Ta5Ni4P4 (I4/m)

The starting structure is Materials Project mp-1104139.

Method
VASP relaxed the atoms and the lattice in PBE, with PBE PAW potentials (P, Ni_pv, Ta_pv), a 520 eV cutoff, Gaussian smearing of 0.1 eV and 8×8×8 k-points along the computed cell's own vectors. The spins are collinear and spin–orbit coupling is left out, so no moment has an orbital part. An atom's moment is the part within a sphere round it, so the atoms' moments needn't add up to the cell's.

Computing times, on virtual CPUs of a shared Intel Xeon server
Method | k-points | Work | Runs | Total CPU time
PBE (VASP) | 8×8×8 | 1 cell of 13 atoms, relaxed | 7 | 9.4 h
A total includes any relaxation, mostly from another method's geometry, and further runs for band edges, spin states, other properties or references, whose cells and meshes can differ.

The PBE formation energy is against the pure elements, each relaxed by the same method, and has no fitted corrections. In a test on known compounds, such values lay typically 0.05 eV per atom from measured enthalpies, and over 0.18 in one case of ten. It doesn't show whether the crystal is stable against other compounds.

Results
Property | Method and value
Net spin moment of the 13-atom cell | PBE gives 0.00 μB
Formation energy | PBE gives −0.792 eV/atom
Volume | PBE gives 13.42 Å³ per atom

In PBE the state given has no atom with a moment of 0.1 μB or more, and no gap or one of under 0.1 eV. Its spins started with sizes of 1.5 μB on Ni. The crystal was first relaxed from a start with parallel spins, and two other patterns of signs were then tried at that geometry. Both ended with much the same moments as the first. An order that wasn't tried may lie lower. The relaxation kept the symmetry of the atoms and their starting spins. Any distortions of under 0.02 Å were then averaged out.

Structure
The crystal is tetragonal, I4/m (No. 87), with a = 9.949 Å, c = 3.525 Å. These and the sites are of the conventional cell, and the computed one has 13 atoms.

Element | Site | Position | Spin moment in PBE (μB)
P | 8h | 0.2415, 0.4445, 0 | 0.00
Ni | 8h | 0.3894, 0.0872, 0 | 0.00
Ta | 8h | 0.1309, 0.1947, 0 | 0.00
Ta | 2b | 0, 0, 1/2 | 0.00